CaNiSi2 (P63/mmc)

The starting structure is a calculated one from the Alexandria database (agm003264227).

Method
We optimised the atoms and lattice with plane-wave r2SCAN in our DFT code, keeping the symmetry. We then ran the hybrid HISS (our DFT code) on the result. For comparison we relaxed it with PBEsol (our DFT code) and the machine-learned potential SevenNet-0.

Computing times, on virtual CPUs of a shared AMD EPYC server
Method | k-points | One run
r2SCAN (our DFT code) | 11×11×4 | 33 s on 1 CPU
r2SCAN (VASP) | 11×11×4 | not given
PBEsol (our DFT code) | 11×11×4 | 20 s on 1 CPU
rMS-RPBEl (VASP) | 11×11×4 | not given
r2SCAN+rVV10 (our DFT code) | 11×11×4 | 31 s on 1 CPU
HISS (our DFT code) | 10×10×4 | 75 s on 6 CPUs
HSE06 (our DFT code) | 10×10×4 | 70 s on 6 CPUs
SevenNet-0 | n/a | under 1 s on 1 CPU
One run is the wall time to compute the 8-atom cell from scratch, at fixed geometry with those k-points, plus any analysis of its bands, orbitals and charges, which differs between methods.

The properties listed below are for a state with no moment on Ni. HISS tends to make a metal's bands too wide and its moments too large, so a GGA is often nearer to measurement. HISS is a doubly range-separated hybrid on PBE, with exact exchange only at middle range. The density of states is a broadened average over interpolated bands, and can be 20% or more from the value at the Fermi level itself.

Structure
data_CaNiSi2
_symmetry_space_group_name_H-M 'P63/mmc'
_symmetry_Int_Tables_number 194
_cell_length_a 3.857
_cell_length_b 3.857
_cell_length_c 10.692
_cell_angle_alpha 90
_cell_angle_beta 90
_cell_angle_gamma 120
loop_
_atom_site_label
_atom_site_fract_x
_atom_site_fract_y
_atom_site_fract_z
Si1 0.6667 0.3333 0.0612
Ca1 0.3333 0.6667 0.25
Ni1 0 0 0

Properties
Formation energy (eV/atom): r2SCAN gives −0.598, PBEsol gives −0.636, SevenNet-0 gives −0.594
Volume per atom (Å³): r2SCAN gives 17.22, PBEsol gives 16.83, SevenNet-0 gives 17.47
Bulk modulus (GPa): PBEsol gives 89, SevenNet-0 gives 72
Density of states at E_F (states/eV per atom): r2SCAN gives 0.29, PBEsol gives 0.32, HISS gives 0.22
Shear modulus (GPa): PBEsol gives 56, SevenNet-0 gives 21
Debye temperature from elasticity (K): PBEsol gives 494, SevenNet-0 gives 306
Highest phonon at Γ (cm⁻¹): PBEsol gives 354, SevenNet-0 gives 319

It has no band gap in r2SCAN, and the states at the Fermi level are mainly Si p and Ni d. It has none in HISS or HSE06 either.

Stability
At 0 K, PBEsol finds no imaginary vibration at the zone centre.